Relaxed structures: InGaWO6

In InGaWO6, every In atom was replaced by Al or Sc. Each began in the structure of InGaWO6, and the atoms and the lattice relaxed within its symmetry.

InGaWO6 (P-31c), relaxed in r2SCAN (VASP):
{"group": "P-31c", "cell": {"a": 5.08, "c": 9.219}, "sites": [["Ga", "2c", "1/3", "2/3", 0.25], ["In", "2b", 0, 0, 0], ["O", "12i", 0.0081, 0.3588, 0.6354], ["W", "2d", "1/3", "2/3", 0.75]]}

AlGaWO6 (P-31c), relaxed in r2SCAN (VASP):
{"group": "P-31c", "cell": {"a": 4.897, "c": 8.584}, "sites": [["Al", "2b", 0, 0, 0], ["Ga", "2c", "1/3", "2/3", 0.25], ["O", "12i", 0.0106, 0.3343, 0.6262], ["W", "2d", "1/3", "2/3", 0.75]]}

AlGaWO6 (P-31c), relaxed in PBEsol (VASP):
{"group": "P-31c", "cell": {"a": 4.896, "c": 8.597}, "sites": [["Al", "2b", 0, 0, 0], ["Ga", "2c", "1/3", "2/3", 0.25], ["O", "12i", 0.011, 0.3349, 0.6259], ["W", "2d", "1/3", "2/3", 0.75]]}

ScGaWO6 (P-31c), relaxed in PBEsol (VASP):
{"group": "P-31c", "cell": {"a": 5.027, "c": 9.152}, "sites": [["Ga", "2c", "1/3", "2/3", 0.25], ["O", "12i", 0.0091, 0.3526, 0.6335], ["Sc", "2b", 0, 0, 0], ["W", "2d", "1/3", "2/3", 0.75]]}
